Relaxed structures: ScCu3In2O6

One point defect at a time was put into ScCu3In2O6: Cu vacancy (site 1 of 2); H interstitial. The perfect cell has 36 atoms. Its lattice was held, and the atoms relaxed.

ScCu3In2O6 (C2/m), relaxed in PBEsol (Quantum ESPRESSO):
{"group": "C2/m", "cell": {"a": 11.609, "b": 3.262, "c": 9.468, "beta": 117.67}, "sites": [["Cu", "2b", 0, 0.5, 0], ["Cu", "4i", 0.1698, 0, 0.3432], ["In", "4i", 0.1666, 0, 0.8307], ["O", "4i", 0.027, 0, 0.3753], ["O", "4i", 0.1406, 0.5, 0.9638], ["O", "4i", 0.19, 0.5, 0.6952], ["Sc", "2d", 0, 0.5, 0.5]]}

A neutral Cu vacancy (site 1 of 2) in ScCu3In2O6 (C2/m), 36-atom cell, spin-polarized, relaxed in PBEsol (Quantum ESPRESSO):
35
Lattice="5.8046 -4.8926 0.0061 5.8046 4.8926 0.0061 -4.4051 0 8.3812" pbc="T T T"
Cu 5.798 0 0.01
Cu 5.835 -3.176 0.09
Cu 5.835 3.176 0.09
O 4.043 -3.253 0.326
O 3.999 0 0.28
O 4.043 3.253 0.326
In 3.129 -1.626 1.434
In 8.939 0 1.429
In 3.129 1.626 1.434
O 8.037 -1.632 2.55
O 2.256 0 2.569
O 8.037 1.632 2.55
Cu 6.239 -1.704 2.784
Cu 6.239 1.704 2.784
Cu 0.462 0 2.884
O 4.47 -1.654 3.143
O -1.339 0 3.123
O 4.47 1.654 3.143
Sc 3.521 -3.31 4.242
Sc 3.706 0 4.236
Sc 3.521 3.31 4.242
O 2.718 -1.635 5.228
O 8.576 0 5.236
O 2.718 1.635 5.228
Cu 0.933 -1.534 5.489
Cu 0.933 1.534 5.489
O -0.846 -1.626 5.833
O 4.917 0 5.842
O -0.846 1.626 5.833
In 4.137 -1.601 6.948
In -1.798 0 6.949
In 4.137 1.601 6.948
O 3.2 -3.219 8.091
O 3.187 0 8.118
O 3.2 3.219 8.091

A neutral H interstitial in ScCu3In2O6 (C2/m), 36-atom cell, spin-polarized, relaxed in PBEsol (Quantum ESPRESSO):
37
Lattice="5.8046 -4.8926 0.0061 5.8046 4.8926 0.0061 -4.4051 0 8.3812" pbc="T T T"
Cu 5.813 0 0.178
O 4.004 -3.245 0.309
O 3.966 0 0.301
O 4.004 3.245 0.309
In 3.088 -1.629 1.428
In 8.948 0 1.426
In 3.088 1.629 1.428
H 6.085 0 1.88
O 8.057 -1.625 2.561
O 2.217 0 2.561
O 8.057 1.625 2.561
Cu 6.224 -1.458 2.811
Cu 6.224 1.458 2.811
Cu 0.435 0 2.9
O 4.418 -1.624 3.17
O -1.354 0 3.164
O 4.418 1.624 3.17
Sc 3.579 -3.257 4.198
Sc 3.542 0 4.208
Sc 3.579 3.257 4.198
O 8.514 0 5.247
O 2.706 -1.638 5.259
O 2.706 1.638 5.259
Cu 0.914 -1.625 5.534
Cu 6.718 0 5.499
Cu 0.914 1.625 5.534
O -0.88 -1.627 5.832
O 4.926 0 5.817
O -0.88 1.627 5.832
In 4.07 -1.628 6.971
In -1.764 0 6.967
In 4.07 1.628 6.971
O 3.165 -3.249 8.085
O 3.198 0 8.086
O 3.165 3.249 8.085
Cu 1.38 -3.233 8.38
Cu 1.38 3.233 8.38
